Relaxed structures: Ta2TiC3

One point defect at a time was put into Ta2TiC3: C vacancy (site 3 of 4); Ti vacancy; Ti-on-Ta antisite (site 1 of 2). The perfect cell has 48 atoms. Its lattice was held, and the atoms relaxed.

Ta2TiC3 (P-3m1), relaxed in r2SCAN+SOC:
{"group": "P-3m1", "cell": {"a": 3.129, "c": 15.29}, "sites": [["C", "1a", 0, 0, 0], ["C", "1b", 0, 0, 0.5], ["C", "2d", "1/3", "2/3", 0.1629], ["C", "2d", "1/3", "2/3", 0.6694], ["Ta", "2c", 0, 0, 0.2455], ["Ta", "2d", "1/3", "2/3", 0.4156], ["Ti", "2d", "1/3", "2/3", 0.9202]]}

A neutral C vacancy (site 3 of 4) in Ta2TiC3 (P-3m1), 48-atom cell, relaxed in r2SCAN:
{"group": "P-3m1", "cell": {"a": 6.26, "c": 15.294}, "sites": [["C", "1b", 0, 0, 0.5], ["C", "2d", "1/3", "2/3", 0.1611], ["C", "2d", "1/3", "2/3", 0.6692], ["C", "3e", 0, 0.5, 0], ["C", "3f", 0, 0.5, 0.5], ["C", "6i", 0.1658, 0.3316, 0.8381], ["C", "6i", 0.1664, 0.3328, 0.3305], ["Ta", "2c", 0, 0, 0.2419], ["Ta", "2d", "1/3", "2/3", 0.4174], ["Ta", "6i", 0.001, 0.5005, 0.7547], ["Ta", "6i", 0.166, 0.332, 0.5844], ["Ti", "2d", "1/3", "2/3", 0.9217], ["Ti", "6i", 0.1742, 0.3483, 0.0831]]}

A neutral C vacancy (site 3 of 4) in Ta2TiC3 (P-3m1), 48-atom cell, relaxed in PBEsol:
{"group": "P-3m1", "cell": {"a": 6.225, "c": 15.195}, "sites": [["C", "1b", 0, 0, 0.5], ["C", "2d", "1/3", "2/3", 0.1605], ["C", "2d", "1/3", "2/3", 0.6696], ["C", "3e", 0, 0.5, 0], ["C", "3f", 0, 0.5, 0.5], ["C", "6i", 0.1659, 0.3317, 0.8391], ["C", "6i", 0.1664, 0.3327, 0.3301], ["Ta", "2c", 0, 0, 0.2418], ["Ta", "2d", "1/3", "2/3", 0.4168], ["Ta", "6i", 0.0011, 0.5005, 0.7552], ["Ta", "6i", 0.1662, 0.3324, 0.5845], ["Ti", "2d", "1/3", "2/3", 0.9217], ["Ti", "6i", 0.1739, 0.3479, 0.0828]]}

A neutral C vacancy (site 3 of 4) in Ta2TiC3 (P-3m1), 48-atom cell, relaxed in r2SCAN+SOC:
{"group": "P-3m1", "cell": {"a": 6.258, "c": 15.29}, "sites": [["C", "1b", 0, 0, 0.5], ["C", "2d", "1/3", "2/3", 0.1611], ["C", "2d", "1/3", "2/3", 0.6691], ["C", "3e", 0, 0.5, 0], ["C", "3f", 0, 0.5, 0.5], ["C", "6i", 0.1658, 0.3316, 0.838], ["C", "6i", 0.1664, 0.3328, 0.3305], ["Ta", "2c", 0, 0, 0.242], ["Ta", "2d", "1/3", "2/3", 0.4174], ["Ta", "6i", 0.001, 0.5005, 0.7546], ["Ta", "6i", 0.166, 0.332, 0.5844], ["Ti", "2d", "1/3", "2/3", 0.9217], ["Ti", "6i", 0.1741, 0.3483, 0.0831]]}

A neutral Ti vacancy in Ta2TiC3 (P-3m1), 48-atom cell, relaxed in r2SCAN:
{"group": "P3m1", "cell": {"a": 6.26, "c": 15.294}, "sites": [["C", "1a", 0, 0, 0.33], ["C", "1a", 0, 0, 0.8384], ["C", "1b", "1/3", "2/3", 0.0014], ["C", "1b", "1/3", "2/3", 0.4998], ["C", "1c", "2/3", "1/3", 0.1615], ["C", "1c", "2/3", "1/3", 0.6696], ["C", "3d", 0.0007, 0.5003, 0.836], ["C", "3d", 0.1667, 0.3334, 0.6698], ["C", "3d", 0.1702, 0.3404, 0.1667], ["C", "3d", 0.3337, 0.1668, 0.4998], ["C", "3d", 0.3444, 0.1722, 0.9973], ["C", "3d", 0.501, 0.0021, 0.3311], ["Ta", "1a", 0, 0, 0.5836], ["Ta", "1b", "1/3", "2/3", 0.2449], ["Ta", "1b", "1/3", "2/3", 0.757], ["Ta", "1c", "2/3", "1/3", 0.4158], ["Ta", "3d", 0.1665, 0.3331, 0.4165], ["Ta", "3d", 0.3273, 0.1637, 0.2402], ["Ta", "3d", 0.333, 0.1665, 0.756], ["Ta", "3d", 0.5, 0, 0.5836], ["Ti", "1c", "2/3", "1/3", 0.9203], ["Ti", "3d", 0.1632, 0.3264, 0.9245], ["Ti", "3d", 0.5016, 0.0031, 0.078]]}

A neutral Ti vacancy in Ta2TiC3 (P-3m1), 48-atom cell, relaxed in PBEsol:
{"group": "P3m1", "cell": {"a": 6.225, "c": 15.195}, "sites": [["C", "1a", 0, 0, 0.3294], ["C", "1a", 0, 0, 0.8395], ["C", "1b", "1/3", "2/3", 0.0012], ["C", "1b", "1/3", "2/3", 0.4996], ["C", "1c", "2/3", "1/3", 0.1605], ["C", "1c", "2/3", "1/3", 0.6701], ["C", "3d", 0.0004, 0.5002, 0.8376], ["C", "3d", 0.1668, 0.3335, 0.6703], ["C", "3d", 0.1695, 0.339, 0.1646], ["C", "3d", 0.3337, 0.1669, 0.4997], ["C", "3d", 0.3427, 0.1713, 0.9979], ["C", "3d", 0.5008, 0.0016, 0.3302], ["Ta", "1a", 0, 0, 0.584], ["Ta", "1b", "1/3", "2/3", 0.2446], ["Ta", "1b", "1/3", "2/3", 0.7573], ["Ta", "1c", "2/3", "1/3", 0.4154], ["Ta", "3d", 0.0001, 0.5001, 0.5839], ["Ta", "3d", 0.1665, 0.333, 0.416], ["Ta", "3d", 0.3282, 0.1641, 0.24], ["Ta", "3d", 0.3329, 0.1664, 0.7565], ["Ti", "1c", "2/3", "1/3", 0.9205], ["Ti", "3d", 0.1637, 0.3275, 0.9243], ["Ti", "3d", 0.5011, 0.0022, 0.0783]]}

A neutral Ti vacancy in Ta2TiC3 (P-3m1), 48-atom cell, relaxed in r2SCAN+SOC:
{"group": "P3m1", "cell": {"a": 6.258, "c": 15.29}, "sites": [["C", "1a", 0, 0, 0.33], ["C", "1a", 0, 0, 0.8383], ["C", "1b", "1/3", "2/3", 0.0014], ["C", "1b", "1/3", "2/3", 0.4997], ["C", "1c", "2/3", "1/3", 0.1616], ["C", "1c", "2/3", "1/3", 0.6696], ["C", "3d", 0.0007, 0.5003, 0.8359], ["C", "3d", 0.1667, 0.3334, 0.6697], ["C", "3d", 0.1702, 0.3404, 0.1668], ["C", "3d", 0.3337, 0.1668, 0.4998], ["C", "3d", 0.3444, 0.1722, 0.9973], ["C", "3d", 0.501, 0.0021, 0.3311], ["Ta", "1a", 0, 0, 0.5836], ["Ta", "1b", "1/3", "2/3", 0.245], ["Ta", "1b", "1/3", "2/3", 0.7569], ["Ta", "1c", "2/3", "1/3", 0.4159], ["Ta", "3d", 0.1665, 0.3329, 0.4165], ["Ta", "3d", 0.3273, 0.1637, 0.2403], ["Ta", "3d", 0.333, 0.1665, 0.7559], ["Ta", "3d", 0.5, 0, 0.5836], ["Ti", "1c", "2/3", "1/3", 0.9202], ["Ti", "3d", 0.1632, 0.3265, 0.9245], ["Ti", "3d", 0.5016, 0.0031, 0.078]]}

A neutral Ti-on-Ta antisite (site 1 of 2) in Ta2TiC3 (P-3m1), 48-atom cell, relaxed in r2SCAN:
{"group": "P3m1", "cell": {"a": 6.26, "c": 15.294}, "sites": [["C", "1a", 0, 0, 0.1633], ["C", "1a", 0, 0, 0.669], ["C", "1b", "1/3", "2/3", 0.3309], ["C", "1b", "1/3", "2/3", 0.837], ["C", "1c", "2/3", "1/3", 0.0001], ["C", "1c", "2/3", "1/3", 0.4998], ["C", "3d", 0.0001, 0.5001, 0.6689], ["C", "3d", 0.1657, 0.3314, 0.4992], ["C", "3d", 0.1666, 0.3333, 0.0002], ["C", "3d", 0.3319, 0.166, 0.3314], ["C", "3d", 0.3335, 0.1667, 0.8369], ["C", "3d", 0.5001, 0.0002, 0.1633], ["Ta", "1b", "1/3", "2/3", 0.585], ["Ta", "1c", "2/3", "1/3", 0.245], ["Ta", "1c", "2/3", "1/3", 0.7536], ["Ta", "3d", 0.0003, 0.5002, 0.4156], ["Ta", "3d", 0.166, 0.3321, 0.2464], ["Ta", "3d", 0.1666, 0.3332, 0.7545], ["Ta", "3d", 0.3316, 0.1658, 0.5834], ["Ti", "1a", 0, 0, 0.4156], ["Ti", "1a", 0, 0, 0.9205], ["Ti", "1b", "1/3", "2/3", 0.0805], ["Ti", "3d", 0, 0.5, 0.9202], ["Ti", "3d", 0.3334, 0.1667, 0.0799]]}

A neutral Ti-on-Ta antisite (site 1 of 2) in Ta2TiC3 (P-3m1), 48-atom cell, relaxed in PBEsol:
{"group": "P3m1", "cell": {"a": 6.225, "c": 15.195}, "sites": [["C", "1a", 0, 0, 0.0001], ["C", "1a", 0, 0, 0.4998], ["C", "1b", "1/3", "2/3", 0.1624], ["C", "1b", "1/3", "2/3", 0.6694], ["C", "1c", "2/3", "1/3", 0.3305], ["C", "1c", "2/3", "1/3", 0.8379], ["C", "3d", 0, 0.5, 0.0002], ["C", "3d", 0.0025, 0.5013, 0.499], ["C", "3d", 0.1666, 0.3332, 0.8379], ["C", "3d", 0.1677, 0.3353, 0.3311], ["C", "3d", 0.3331, 0.1665, 0.1624], ["C", "3d", 0.3335, 0.1668, 0.6693], ["Ta", "1a", 0, 0, 0.2449], ["Ta", "1a", 0, 0, 0.7542], ["Ta", "1c", "2/3", "1/3", 0.5847], ["Ta", "3d", 0.0001, 0.5, 0.7549], ["Ta", "3d", 0.0011, 0.5006, 0.2459], ["Ta", "3d", 0.1675, 0.3349, 0.5835], ["Ta", "3d", 0.3336, 0.1668, 0.4155], ["Ti", "1b", "1/3", "2/3", 0.4155], ["Ti", "1b", "1/3", "2/3", 0.9206], ["Ti", "1c", "2/3", "1/3", 0.0803], ["Ti", "3d", 0.1666, 0.3333, 0.0798], ["Ti", "3d", 0.3334, 0.1667, 0.9204]]}

A neutral Ti-on-Ta antisite (site 1 of 2) in Ta2TiC3 (P-3m1), 48-atom cell, relaxed in r2SCAN+SOC:
{"group": "P3m1", "cell": {"a": 6.258, "c": 15.29}, "sites": [["C", "1a", 0, 0, 0.1634], ["C", "1a", 0, 0, 0.669], ["C", "1b", "1/3", "2/3", 0.3309], ["C", "1b", "1/3", "2/3", 0.8369], ["C", "1c", "2/3", "1/3", 0.0001], ["C", "1c", "2/3", "1/3", 0.4998], ["C", "3d", 0.0001, 0.5001, 0.6689], ["C", "3d", 0.1657, 0.3314, 0.4992], ["C", "3d", 0.1666, 0.3333, 0.0002], ["C", "3d", 0.3319, 0.166, 0.3314], ["C", "3d", 0.3335, 0.1667, 0.8369], ["C", "3d", 0.5001, 0.0002, 0.1634], ["Ta", "1b", "1/3", "2/3", 0.585], ["Ta", "1c", "2/3", "1/3", 0.245], ["Ta", "1c", "2/3", "1/3", 0.7536], ["Ta", "3d", 0.0003, 0.5002, 0.4156], ["Ta", "3d", 0.1661, 0.3321, 0.2465], ["Ta", "3d", 0.1666, 0.3332, 0.7545], ["Ta", "3d", 0.3316, 0.1658, 0.5834], ["Ti", "1a", 0, 0, 0.4156], ["Ti", "1a", 0, 0, 0.9205], ["Ti", "1b", "1/3", "2/3", 0.0805], ["Ti", "3d", 0, 0.5, 0.9202], ["Ti", "3d", 0.3334, 0.1667, 0.0799]]}
